Relaxed structures: TiMoC2

The amount of Si in TiMoC2 was varied, by putting it in place of one C atom (site 2 of 2) in cells of 52, 28 and 16 atoms. In each cell the atoms and the lattice relaxed.

TiMoC2 (R3m), relaxed in r2SCAN (our DFT code):
{"group": "R3m", "cell": {"a": 3.005, "c": 15.75}, "sites": [["C", "3a", 0, 0, 0.4097], ["C", "3a", 0, 0, 0.5773], ["Mo", "3a", 0, 0, 0.8241], ["Ti", "3a", 0, 0, 0.9999]]}

TiMoC2 (R3m), relaxed in PBEsol (our DFT code):
{"group": "R3m", "cell": {"a": 2.984, "c": 15.67}, "sites": [["C", "3a", 0, 0, 0.41], ["C", "3a", 0, 0, 0.5772], ["Mo", "3a", 0, 0, 0.8237], ["Ti", "3a", 0, 0, 0]]}

TiMoC2 (R3m), relaxed in SOGGA (VASP):
{"group": "R3m", "cell": {"a": 2.977, "c": 15.651}, "sites": [["C", "3a", 0, 0, 0.4101], ["C", "3a", 0, 0, 0.5772], ["Mo", "3a", 0, 0, 0.8237], ["Ti", "3a", 0, 0, 0]]}

TiMoC2 (R3m), relaxed in LDA (GPAW):
{"group": "R3m", "cell": {"a": 2.964, "c": 15.568}, "sites": [["C", "3a", 0, 0, 0.4102], ["C", "3a", 0, 0, 0.5771], ["Mo", "3a", 0, 0, 0.8237], ["Ti", "3a", 0, 0, 0]]}

TiMoC2 (R3m), relaxed in r2SCAN+SOC (our DFT code):
{"group": "R3m", "cell": {"a": 3.005, "c": 15.751}, "sites": [["C", "3a", 0, 0, 0.4227], ["C", "3a", 0, 0, 0.5903], ["Mo", "3a", 0, 0, 0.1759], ["Ti", "3a", 0, 0, 0.0001]]}

TiMoC2 (R3m), relaxed in HSE06 (our DFT code):
{"group": "R3m", "cell": {"a": 2.984, "c": 15.658}, "sites": [["C", "3a", 0, 0, 0.4098], ["C", "3a", 0, 0, 0.5771], ["Mo", "3a", 0, 0, 0.8242], ["Ti", "3a", 0, 0, 0.9999]]}

Si substituting for C (site 2 of 2) in TiMoC2 (R3m), 3.85% Si, relaxed in r2SCAN (our DFT code):
{"group": "R3", "cell": {"a": 10.927, "c": 15.82}, "sites": [["C", "3a", 0, 0, 0.9572], ["C", "9b", 0.0212, 0.4327, 0.6297], ["C", "9b", 0.0217, 0.4324, 0.4608], ["C", "9b", 0.0501, 0.8713, 0.2948], ["C", "9b", 0.0502, 0.871, 0.1277], ["C", "9b", 0.0995, 0.742, 0.6291], ["C", "9b", 0.1, 0.7446, 0.4608], ["C", "9b", 0.1791, 0.0506, 0.4605], ["C", "9b", 0.1793, 0.0513, 0.6279], ["Mo", "3a", 0, 0, 0.2088], ["Mo", "9b", 0.0267, 0.4387, 0.8753], ["Mo", "9b", 0.0491, 0.8718, 0.5411], ["Mo", "9b", 0.1035, 0.7445, 0.8754], ["Mo", "9b", 0.1917, 0.4685, 0.5456], ["Si", "3a", 0, 0, 0.803], ["Ti", "3a", 0, 0, 0.3842], ["Ti", "9b", 0.0256, 0.4363, 0.051], ["Ti", "9b", 0.054, 0.864, 0.7133], ["Ti", "9b", 0.1047, 0.7444, 0.0514], ["Ti", "9b", 0.1777, 0.0497, 0.0521]]}

Si substituting for C (site 2 of 2) in TiMoC2 (R3m), 3.85% Si, relaxed in PBEsol (our DFT code):
{"group": "R3", "cell": {"a": 10.847, "c": 15.744}, "sites": [["C", "3a", 0, 0, 0.9573], ["C", "9b", 0.0214, 0.4327, 0.6297], ["C", "9b", 0.0221, 0.4326, 0.4612], ["C", "9b", 0.0501, 0.8713, 0.2948], ["C", "9b", 0.0503, 0.871, 0.1282], ["C", "9b", 0.0997, 0.7415, 0.629], ["C", "9b", 0.1002, 0.7443, 0.4611], ["C", "9b", 0.1791, 0.0513, 0.6279], ["C", "9b", 0.1791, 0.0504, 0.4609], ["Mo", "3a", 0, 0, 0.2085], ["Mo", "9b", 0.0266, 0.4385, 0.875], ["Mo", "9b", 0.0493, 0.8718, 0.5408], ["Mo", "9b", 0.1036, 0.7447, 0.875], ["Mo", "9b", 0.1923, 0.4694, 0.5454], ["Si", "3a", 0, 0, 0.8006], ["Ti", "3a", 0, 0, 0.3845], ["Ti", "9b", 0.0255, 0.4365, 0.0513], ["Ti", "9b", 0.0545, 0.8632, 0.7131], ["Ti", "9b", 0.1048, 0.7447, 0.0516], ["Ti", "9b", 0.1775, 0.0496, 0.0523]]}

Si substituting for C (site 2 of 2) in TiMoC2 (R3m), 3.85% Si, relaxed in SOGGA (VASP):
{"group": "R3", "cell": {"a": 10.822, "c": 15.725}, "sites": [["C", "3a", 0, 0, 0.9571], ["C", "9b", 0.0214, 0.4327, 0.6297], ["C", "9b", 0.0221, 0.4326, 0.4613], ["C", "9b", 0.05, 0.8713, 0.2948], ["C", "9b", 0.0502, 0.871, 0.1283], ["C", "9b", 0.0997, 0.7414, 0.629], ["C", "9b", 0.1002, 0.7442, 0.4612], ["C", "9b", 0.1791, 0.0512, 0.6279], ["C", "9b", 0.1792, 0.0504, 0.461], ["Mo", "3a", 0, 0, 0.2085], ["Mo", "9b", 0.0266, 0.4385, 0.875], ["Mo", "9b", 0.0493, 0.8718, 0.5408], ["Mo", "9b", 0.1036, 0.7448, 0.875], ["Mo", "9b", 0.1923, 0.4694, 0.5453], ["Si", "3a", 0, 0, 0.8004], ["Ti", "3a", 0, 0, 0.3845], ["Ti", "9b", 0.0254, 0.4365, 0.0513], ["Ti", "9b", 0.0545, 0.8632, 0.7131], ["Ti", "9b", 0.1048, 0.7447, 0.0516], ["Ti", "9b", 0.1775, 0.0496, 0.0522]]}

Si substituting for C (site 2 of 2) in TiMoC2 (R3m), 3.85% Si, relaxed in r2SCAN+SOC (our DFT code):
{"group": "R3", "cell": {"a": 10.927, "c": 15.821}, "sites": [["C", "3a", 0, 0, 0.9572], ["C", "9b", 0.0212, 0.4327, 0.6297], ["C", "9b", 0.0217, 0.4323, 0.4608], ["C", "9b", 0.0501, 0.8713, 0.2948], ["C", "9b", 0.0502, 0.871, 0.1277], ["C", "9b", 0.0995, 0.742, 0.6291], ["C", "9b", 0.1, 0.7446, 0.4608], ["C", "9b", 0.1791, 0.0506, 0.4605], ["C", "9b", 0.1793, 0.0513, 0.6279], ["Mo", "3a", 0, 0, 0.2088], ["Mo", "9b", 0.0267, 0.4388, 0.8753], ["Mo", "9b", 0.0491, 0.8718, 0.5411], ["Mo", "9b", 0.1035, 0.7445, 0.8754], ["Mo", "9b", 0.1917, 0.4685, 0.5456], ["Si", "3a", 0, 0, 0.803], ["Ti", "3a", 0, 0, 0.3842], ["Ti", "9b", 0.0256, 0.4363, 0.051], ["Ti", "9b", 0.0539, 0.864, 0.7133], ["Ti", "9b", 0.1047, 0.7444, 0.0514], ["Ti", "9b", 0.1777, 0.0497, 0.0521]]}

Si substituting for C (site 2 of 2) in TiMoC2 (R3m), 3.85% Si, relaxed in HSE06 (our DFT code):
{"group": "R3", "cell": {"a": 10.849, "c": 15.736}, "sites": [["C", "3a", 0, 0, 0.0346], ["C", "9b", 0.0211, 0.4327, 0.7066], ["C", "9b", 0.022, 0.4325, 0.5379], ["C", "9b", 0.0501, 0.8713, 0.3716], ["C", "9b", 0.0502, 0.871, 0.2049], ["C", "9b", 0.0994, 0.7419, 0.7059], ["C", "9b", 0.1003, 0.7445, 0.5379], ["C", "9b", 0.1791, 0.0505, 0.5375], ["C", "9b", 0.1794, 0.0513, 0.7045], ["Mo", "3a", 0, 0, 0.2858], ["Mo", "9b", 0.0267, 0.4386, 0.9523], ["Mo", "9b", 0.0491, 0.8717, 0.6181], ["Mo", "9b", 0.1035, 0.7446, 0.9524], ["Mo", "9b", 0.1923, 0.4694, 0.6226], ["Si", "3a", 0, 0, 0.879], ["Ti", "3a", 0, 0, 0.4612], ["Ti", "9b", 0.0256, 0.4363, 0.1279], ["Ti", "9b", 0.054, 0.8637, 0.7899], ["Ti", "9b", 0.1048, 0.7444, 0.1284], ["Ti", "9b", 0.1777, 0.0496, 0.1292]]}

Si substituting for C (site 2 of 2) in TiMoC2 (R3m), 7.14% Si, relaxed in r2SCAN (our DFT code):
{"group": "R3", "cell": {"a": 8.078, "c": 15.876}, "sites": [["C", "3a", 0, 0, 0.8579], ["C", "9b", 0.0428, 0.8087, 0.3619], ["C", "9b", 0.044, 0.811, 0.5298], ["C", "9b", 0.1443, 0.4327, 0.6948], ["C", "9b", 0.1452, 0.4321, 0.8637], ["Mo", "3a", 0, 0, 0.1096], ["Mo", "9b", 0.0526, 0.7899, 0.7798], ["Mo", "9b", 0.1414, 0.4309, 0.109], ["Si", "3a", 0, 0, 0.7042], ["Ti", "3a", 0, 0, 0.2865], ["Ti", "9b", 0.0453, 0.8085, 0.9529], ["Ti", "9b", 0.1314, 0.4144, 0.281]]}

Si substituting for C (site 2 of 2) in TiMoC2 (R3m), 7.14% Si, relaxed in PBEsol (our DFT code):
{"group": "R3", "cell": {"a": 8.016, "c": 15.805}, "sites": [["C", "3a", 0, 0, 0.142], ["C", "9b", 0.0451, 0.2344, 0.9713], ["C", "9b", 0.0472, 0.2346, 0.803], ["C", "9b", 0.1421, 0.71, 0.3043], ["C", "9b", 0.1444, 0.7107, 0.1368], ["Mo", "3a", 0, 0, 0.8907], ["Mo", "9b", 0.0438, 0.236, 0.5579], ["Mo", "9b", 0.1238, 0.7189, 0.887], ["Si", "3a", 0, 0, 0.2981], ["Ti", "3a", 0, 0, 0.7132], ["Ti", "9b", 0.0505, 0.2539, 0.3858], ["Ti", "9b", 0.1415, 0.7115, 0.7136]]}

Si substituting for C (site 2 of 2) in TiMoC2 (R3m), 7.14% Si, relaxed in SOGGA (VASP):
{"group": "R3", "cell": {"a": 7.997, "c": 15.786}, "sites": [["C", "3a", 0, 0, 0.1435], ["C", "9b", 0.0434, 0.8087, 0.6482], ["C", "9b", 0.0439, 0.8112, 0.8156], ["C", "9b", 0.144, 0.4322, 0.9812], ["C", "9b", 0.1461, 0.4322, 0.1493], ["Mo", "3a", 0, 0, 0.395], ["Mo", "9b", 0.0522, 0.7905, 0.0653], ["Mo", "9b", 0.1411, 0.4306, 0.3945], ["Si", "3a", 0, 0, 0.9875], ["Ti", "3a", 0, 0, 0.5726], ["Ti", "9b", 0.0449, 0.8081, 0.2388], ["Ti", "9b", 0.1298, 0.4127, 0.5666]]}

Si substituting for C (site 2 of 2) in TiMoC2 (R3m), 7.14% Si, relaxed in r2SCAN+SOC (our DFT code):
{"group": "R3", "cell": {"a": 8.078, "c": 15.876}, "sites": [["C", "3a", 0, 0, 0.1421], ["C", "9b", 0.045, 0.234, 0.9719], ["C", "9b", 0.0465, 0.2346, 0.8029], ["C", "9b", 0.142, 0.7095, 0.3047], ["C", "9b", 0.1443, 0.7106, 0.1369], ["Mo", "3a", 0, 0, 0.8904], ["Mo", "9b", 0.0437, 0.2357, 0.5576], ["Mo", "9b", 0.1232, 0.7193, 0.8869], ["Si", "3a", 0, 0, 0.2957], ["Ti", "3a", 0, 0, 0.7135], ["Ti", "9b", 0.0504, 0.2522, 0.3857], ["Ti", "9b", 0.1418, 0.712, 0.7138]]}

Si substituting for C (site 2 of 2) in TiMoC2 (R3m), 7.14% Si, relaxed in HSE06 (our DFT code):
{"group": "R3", "cell": {"a": 8.018, "c": 15.797}, "sites": [["C", "3a", 0, 0, 0.1416], ["C", "9b", 0.0452, 0.2342, 0.9716], ["C", "9b", 0.0464, 0.2344, 0.8031], ["C", "9b", 0.1419, 0.7097, 0.3045], ["C", "9b", 0.1443, 0.7106, 0.137], ["Mo", "3a", 0, 0, 0.8903], ["Mo", "9b", 0.0438, 0.2358, 0.5576], ["Mo", "9b", 0.1242, 0.719, 0.8868], ["Si", "3a", 0, 0, 0.2968], ["Ti", "3a", 0, 0, 0.7134], ["Ti", "9b", 0.0506, 0.2527, 0.386], ["Ti", "9b", 0.1418, 0.7117, 0.7137]]}

Si substituting for C (site 2 of 2) in TiMoC2 (R3m), 12.5% Si, relaxed in r2SCAN (our DFT code):
{"group": "R3m", "cell": {"a": 6.171, "c": 15.994}, "sites": [["C", "3a", 0, 0, 0.0726], ["C", "9b", 0.0026, 0.5013, 0.0785], ["C", "9b", 0.167, 0.334, 0.2431], ["Mo", "3a", 0, 0, 0.3242], ["Mo", "9b", 0.0252, 0.5126, 0.3268], ["Si", "3a", 0, 0, 0.9146], ["Ti", "3a", 0, 0, 0.4998], ["Ti", "9b", 0.1765, 0.353, 0.8292]]}

Si substituting for C (site 2 of 2) in TiMoC2 (R3m), 12.5% Si, relaxed in PBEsol (our DFT code):
{"group": "R3m", "cell": {"a": 6.124, "c": 15.918}, "sites": [["C", "3a", 0, 0, 0.0719], ["C", "9b", 0.0022, 0.5011, 0.0787], ["C", "9b", 0.167, 0.334, 0.2437], ["Mo", "3a", 0, 0, 0.3239], ["Mo", "9b", 0.0249, 0.5125, 0.3267], ["Si", "3a", 0, 0, 0.9131], ["Ti", "3a", 0, 0, 0.5003], ["Ti", "9b", 0.1773, 0.3546, 0.8292]]}

Si substituting for C (site 2 of 2) in TiMoC2 (R3m), 12.5% Si, relaxed in SOGGA (VASP):
{"group": "R3m", "cell": {"a": 6.109, "c": 15.899}, "sites": [["C", "3a", 0, 0, 0.9283], ["C", "9b", 0.0006, 0.5003, 0.0896], ["C", "9b", 0.1677, 0.3355, 0.2546], ["Mo", "3a", 0, 0, 0.6761], ["Mo", "9b", 0.1791, 0.3582, 0.0066], ["Si", "3a", 0, 0, 0.0871], ["Ti", "3a", 0, 0, 0.4996], ["Ti", "9b", 0.0215, 0.5107, 0.5042]]}

Si substituting for C (site 2 of 2) in TiMoC2 (R3m), 12.5% Si, relaxed in LDA (GPAW):
{"group": "R3m", "cell": {"a": 6.082, "c": 15.815}, "sites": [["C", "3a", 0, 0, 0.4283], ["C", "9b", 0.0006, 0.5003, 0.5895], ["C", "9b", 0.1677, 0.3354, 0.7548], ["Mo", "3a", 0, 0, 0.1761], ["Mo", "9b", 0.1792, 0.3585, 0.5065], ["Si", "3a", 0, 0, 0.5871], ["Ti", "3a", 0, 0, 0.9997], ["Ti", "9b", 0.0215, 0.5108, 0.0042]]}

Si substituting for C (site 2 of 2) in TiMoC2 (R3m), 12.5% Si, relaxed in r2SCAN+SOC (our DFT code):
{"group": "R3m", "cell": {"a": 6.171, "c": 15.994}, "sites": [["C", "3a", 0, 0, 0.0726], ["C", "9b", 0.0026, 0.5013, 0.0785], ["C", "9b", 0.167, 0.334, 0.2431], ["Mo", "3a", 0, 0, 0.3242], ["Mo", "9b", 0.0251, 0.5125, 0.3268], ["Si", "3a", 0, 0, 0.9146], ["Ti", "3a", 0, 0, 0.4998], ["Ti", "9b", 0.1765, 0.353, 0.8292]]}

Si substituting for C (site 2 of 2) in TiMoC2 (R3m), 12.5% Si, relaxed in HSE06 (our DFT code):
{"group": "R3m", "cell": {"a": 6.124, "c": 15.919}, "sites": [["C", "3a", 0, 0, 0.0726], ["C", "9b", 0.0028, 0.5014, 0.0783], ["C", "9b", 0.1672, 0.3343, 0.2433], ["Mo", "3a", 0, 0, 0.3244], ["Mo", "9b", 0.0242, 0.5121, 0.3269], ["Si", "3a", 0, 0, 0.9143], ["Ti", "3a", 0, 0, 0.4999], ["Ti", "9b", 0.1765, 0.3529, 0.829]]}
